Relaxed structures: BiNbO4

In BiNbO4, every Nb atom was replaced by Sb or Ta. Each began in the structure of BiNbO4, and the atoms and the lattice relaxed within its symmetry.

BiSbO4 (Cmc21), relaxed in PBEsol (VASP):
{"group": "Cmc2_1", "cell": {"a": 3.965, "b": 14.768, "c": 5.468}, "sites": [["Bi", "4a", 0, 0.1818, 0.5085], ["O", "4a", 0, 0.0976, 0.0653], ["O", "4a", 0, 0.3018, 0.7623], ["O", "4a", 0, 0.3236, 0.2811], ["O", "4a", 0, 0.4683, 0.8859], ["Sb", "4a", 0, 0.4145, 0.5495]]}

BiTaO4 (Cmc21), relaxed in r2SCAN (VASP):
{"group": "Cmc2_1", "cell": {"a": 3.929, "b": 15.161, "c": 5.607}, "sites": [["Bi", "4a", 0, 0.1919, 0.5195], ["O", "4a", 0, 0.0935, 0.0611], ["O", "4a", 0, 0.3041, 0.7749], ["O", "4a", 0, 0.3208, 0.3005], ["O", "4a", 0, 0.4821, 0.8503], ["Ta", "4a", 0, 0.4167, 0.5463]]}

BiTaO4 (Cmc21), relaxed in PBEsol (VASP):
{"group": "Cmc2_1", "cell": {"a": 3.921, "b": 15.109, "c": 5.581}, "sites": [["Bi", "4a", 0, 0.1912, 0.9868], ["O", "4a", 0, 0.0936, 0.4338], ["O", "4a", 0, 0.3031, 0.7267], ["O", "4a", 0, 0.3225, 0.2034], ["O", "4a", 0, 0.4801, 0.6433], ["Ta", "4a", 0, 0.4167, 0.9533]]}
